Computed properties of WAl3N2 (Imm2)

This crystal was built from WMo3N2 (Imm2; itself made from Mo2N by substitution) by replacing Mo by Al.

How was it computed?
Structure relaxed by r2SCAN in the program VASP. Relaxed separately: PBE (GPAW), the machine-learned potential PET-MAD-S 1.6 and LAK (VASP).

Computing times, on virtual CPUs of a shared server
Method | k-points | One run
r2SCAN (VASP) | 11×11×11 | not given
r2SCAN (GPAW) | 11×11×11 | 8.2 min on 8 CPUs
PBE (GPAW) | 11×11×11 | 3.3 min on 8 CPUs
LAK (VASP) | 11×11×11 | not given
PET-MAD-S 1.6 | n/a | under 1 s on 1 CPU
One run is the wall time to compute the 6-atom cell from scratch, at fixed geometry with those k-points, plus any analysis of its bands, orbitals and charges, which differs between methods.

A machine-learned potential finds that this structure, once disturbed, distorts and gains at least 6 meV per atom. The density of states is a broadened average over interpolated bands, and can be 20% or more from the value at the Fermi level itself.

Where are the atoms?
The crystal is orthorhombic (Imm2). Its primitive cell in extended XYZ format, in Å:
6
Lattice="-2.2253 1.8977 4.0309 2.2253 -1.8977 4.0309 2.2253 1.8977 -4.0309" pbc="T T T"
N 0 1.898 1.894
N 0 0 4.022
Al 2.225 0 3.967
Al 0 0 2.079
Al 0 1.898 4.025
W 0 0 6.184

What is known of its stability?
At 0 K, local-orbital PBEsol in the program SIESTA finds it unstable, with imaginary vibration at the zone centre (down to 118i cm⁻¹).

What does the calculation predict?
Property | r2SCAN | PBE | PET-MAD-S 1.6 | LAK
Formation energy (eV/atom) | −0.290 | −0.143 | −0.313 | −0.182
Volume per atom (Å³) | 11.35 | 11.60 | 11.07 | 11.44
Bulk modulus (GPa) | n/a | n/a | 191 | n/a
Density of states at E_F (states/eV per atom) | 0.40 | 0.46 | n/a | 0.38
Highest phonon at Γ (cm⁻¹) | n/a | n/a | 708 | n/a

It has no band gap in r2SCAN, and the states at the Fermi level are mainly W d. In GPAW, r2SCAN gives a formation energy of −0.235 eV/atom.